Relaxed structures: HfIrCuAl

In HfIrCuAl, every Ir atom was replaced by Zn, Rh or Au. Each began in the structure of HfIrCuAl, and the atoms and the lattice relaxed within its symmetry.

HfIrCuAl (F-43m), relaxed in LDA (GPAW):
{"group": "F-43m", "cell": {"a": 6.179}, "sites": [["Al", "4b", 0, 0, 0.5], ["Cu", "4d", 0.25, 0.25, 0.75], ["Hf", "4a", 0, 0, 0], ["Ir", "4c", 0.25, 0.25, 0.25]]}

HfIrCuAl (F-43m), relaxed in MS0 (VASP):
{"group": "F-43m", "cell": {"a": 6.214}, "sites": [["Al", "4b", 0, 0, 0.5], ["Cu", "4d", 0.25, 0.25, 0.75], ["Hf", "4a", 0, 0, 0], ["Ir", "4c", 0.25, 0.25, 0.25]]}

HfIrCuAl (F-43m), relaxed in HISS (our DFT code):
{"group": "F-43m", "cell": {"a": 6.248}, "sites": [["Al", "4b", 0, 0, 0.5], ["Cu", "4d", 0.25, 0.25, 0.75], ["Hf", "4a", 0, 0, 0], ["Ir", "4c", 0.25, 0.25, 0.25]]}

HfZnCuAl (F-43m), relaxed in PBEsol (our DFT code):
{"group": "F-43m", "cell": {"a": 6.229}, "sites": [["Al", "4b", 0, 0, 0.5], ["Cu", "4d", 0.25, 0.25, 0.75], ["Hf", "4a", 0, 0, 0], ["Zn", "4c", 0.25, 0.25, 0.25]]}

HfZnCuAl (F-43m), relaxed in LDA (GPAW):
{"group": "F-43m", "cell": {"a": 6.164}, "sites": [["Al", "4b", 0, 0, 0.5], ["Cu", "4d", 0.25, 0.25, 0.75], ["Hf", "4a", 0, 0, 0], ["Zn", "4c", 0.25, 0.25, 0.25]]}

HfZnCuAl (F-43m), relaxed in MS0 (VASP):
{"group": "F-43m", "cell": {"a": 6.223}, "sites": [["Al", "4b", 0, 0, 0.5], ["Cu", "4d", 0.25, 0.25, 0.75], ["Hf", "4a", 0, 0, 0], ["Zn", "4c", 0.25, 0.25, 0.25]]}

HfZnCuAl (F-43m), relaxed in r2SCAN+SOC (our DFT code):
{"group": "F-43m", "cell": {"a": 6.25}, "sites": [["Al", "4b", 0, 0, 0.5], ["Cu", "4d", 0.25, 0.25, 0.75], ["Hf", "4a", 0, 0, 0], ["Zn", "4c", 0.25, 0.25, 0.25]]}

HfZnCuAl (F-43m), relaxed in HSE06 (our DFT code):
{"group": "F-43m", "cell": {"a": 6.295}, "sites": [["Al", "4b", 0, 0, 0.5], ["Cu", "4d", 0.25, 0.25, 0.75], ["Hf", "4a", 0, 0, 0], ["Zn", "4c", 0.25, 0.25, 0.25]]}

HfZnCuAl (F-43m), relaxed in HISS (our DFT code):
{"group": "F-43m", "cell": {"a": 6.276}, "sites": [["Al", "4b", 0, 0, 0.5], ["Cu", "4d", 0.25, 0.25, 0.75], ["Hf", "4a", 0, 0, 0], ["Zn", "4c", 0.25, 0.25, 0.25]]}

HfRhCuAl (F-43m), relaxed in LDA (GPAW):
{"group": "F-43m", "cell": {"a": 6.163}, "sites": [["Al", "4b", 0, 0, 0.5], ["Cu", "4d", 0.25, 0.25, 0.75], ["Hf", "4a", 0, 0, 0], ["Rh", "4c", 0.25, 0.25, 0.25]]}

HfRhCuAl (F-43m), relaxed in MS0 (VASP):
{"group": "F-43m", "cell": {"a": 6.205}, "sites": [["Al", "4b", 0, 0, 0.5], ["Cu", "4d", 0.25, 0.25, 0.75], ["Hf", "4a", 0, 0, 0], ["Rh", "4c", 0.25, 0.25, 0.25]]}

HfRhCuAl (F-43m), relaxed in r2SCAN+SOC (our DFT code):
{"group": "F-43m", "cell": {"a": 6.232}, "sites": [["Al", "4b", 0, 0, 0.5], ["Cu", "4d", 0.25, 0.25, 0.75], ["Hf", "4a", 0, 0, 0], ["Rh", "4c", 0.25, 0.25, 0.25]]}

HfRhCuAl (F-43m), relaxed in HSE06 (our DFT code):
{"group": "F-43m", "cell": {"a": 6.248}, "sites": [["Al", "4b", 0, 0, 0.5], ["Cu", "4d", 0.25, 0.25, 0.75], ["Hf", "4a", 0, 0, 0], ["Rh", "4c", 0.25, 0.25, 0.25]]}

HfRhCuAl (F-43m), relaxed in HISS (our DFT code):
{"group": "F-43m", "cell": {"a": 6.233}, "sites": [["Al", "4b", 0, 0, 0.5], ["Cu", "4d", 0.25, 0.25, 0.75], ["Hf", "4a", 0, 0, 0], ["Rh", "4c", 0.25, 0.25, 0.25]]}

HfAuCuAl (F-43m), relaxed in PBEsol (our DFT code):
{"group": "F-43m", "cell": {"a": 6.365}, "sites": [["Al", "4b", 0, 0, 0.5], ["Au", "4c", 0.25, 0.25, 0.25], ["Cu", "4d", 0.25, 0.25, 0.75], ["Hf", "4a", 0, 0, 0]]}

HfAuCuAl (F-43m), relaxed in LDA (GPAW):
{"group": "F-43m", "cell": {"a": 6.315}, "sites": [["Al", "4b", 0, 0, 0.5], ["Au", "4c", 0.25, 0.25, 0.25], ["Cu", "4d", 0.25, 0.25, 0.75], ["Hf", "4a", 0, 0, 0]]}

HfAuCuAl (F-43m), relaxed in MS0 (VASP):
{"group": "F-43m", "cell": {"a": 6.347}, "sites": [["Al", "4b", 0, 0, 0.5], ["Au", "4c", 0.25, 0.25, 0.25], ["Cu", "4d", 0.25, 0.25, 0.75], ["Hf", "4a", 0, 0, 0]]}

HfAuCuAl (F-43m), relaxed in r2SCAN+SOC (our DFT code):
{"group": "F-43m", "cell": {"a": 6.383}, "sites": [["Al", "4b", 0, 0, 0.5], ["Au", "4c", 0.25, 0.25, 0.25], ["Cu", "4d", 0.25, 0.25, 0.75], ["Hf", "4a", 0, 0, 0]]}

HfAuCuAl (F-43m), relaxed in HSE06 (our DFT code):
{"group": "F-43m", "cell": {"a": 6.414}, "sites": [["Al", "4b", 0, 0, 0.5], ["Au", "4c", 0.25, 0.25, 0.25], ["Cu", "4d", 0.25, 0.25, 0.75], ["Hf", "4a", 0, 0, 0]]}

HfAuCuAl (F-43m), relaxed in HISS (our DFT code):
{"group": "F-43m", "cell": {"a": 6.401}, "sites": [["Al", "4b", 0, 0, 0.5], ["Au", "4c", 0.25, 0.25, 0.25], ["Cu", "4d", 0.25, 0.25, 0.75], ["Hf", "4a", 0, 0, 0]]}

HfAuCuAl (F-43m), held on the lattice of HfIrCuAl, relaxed in r2SCAN (our DFT code):
{"group": "F-43m", "cell": {"a": 6.252}, "sites": [["Al", "4b", 0, 0, 0.5], ["Au", "4c", 0.25, 0.25, 0.25], ["Cu", "4d", 0.25, 0.25, 0.75], ["Hf", "4a", 0, 0, 0]]}

HfAuCuAl (F-43m), held on the lattice of HfIrCuAl, relaxed in PBEsol (our DFT code):
{"group": "F-43m", "cell": {"a": 6.229}, "sites": [["Al", "4b", 0, 0, 0.5], ["Au", "4c", 0.25, 0.25, 0.25], ["Cu", "4d", 0.25, 0.25, 0.75], ["Hf", "4a", 0, 0, 0]]}

HfAuCuAl (F-43m), held on the lattice of HfIrCuAl, relaxed in LDA (GPAW):
{"group": "F-43m", "cell": {"a": 6.179}, "sites": [["Al", "4b", 0, 0, 0.5], ["Au", "4c", 0.25, 0.25, 0.25], ["Cu", "4d", 0.25, 0.25, 0.75], ["Hf", "4a", 0, 0, 0]]}

HfAuCuAl (F-43m), held on the lattice of HfIrCuAl, relaxed in MS0 (VASP):
{"group": "F-43m", "cell": {"a": 6.214}, "sites": [["Al", "4b", 0, 0, 0.5], ["Au", "4c", 0.25, 0.25, 0.25], ["Cu", "4d", 0.25, 0.25, 0.75], ["Hf", "4a", 0, 0, 0]]}

HfAuCuAl (F-43m), held on the lattice of HfIrCuAl, relaxed in r2SCAN+SOC (our DFT code):
{"group": "F-43m", "cell": {"a": 6.249}, "sites": [["Al", "4b", 0, 0, 0.5], ["Au", "4c", 0.25, 0.25, 0.25], ["Cu", "4d", 0.25, 0.25, 0.75], ["Hf", "4a", 0, 0, 0]]}

HfAuCuAl (F-43m), held on the lattice of HfIrCuAl, relaxed in HSE06 (our DFT code):
{"group": "F-43m", "cell": {"a": 6.264}, "sites": [["Al", "4b", 0, 0, 0.5], ["Au", "4c", 0.25, 0.25, 0.25], ["Cu", "4d", 0.25, 0.25, 0.75], ["Hf", "4a", 0, 0, 0]]}

HfAuCuAl (F-43m), held on the lattice of HfIrCuAl, relaxed in HISS (our DFT code):
{"group": "F-43m", "cell": {"a": 6.248}, "sites": [["Al", "4b", 0, 0, 0.5], ["Au", "4c", 0.25, 0.25, 0.25], ["Cu", "4d", 0.25, 0.25, 0.75], ["Hf", "4a", 0, 0, 0]]}
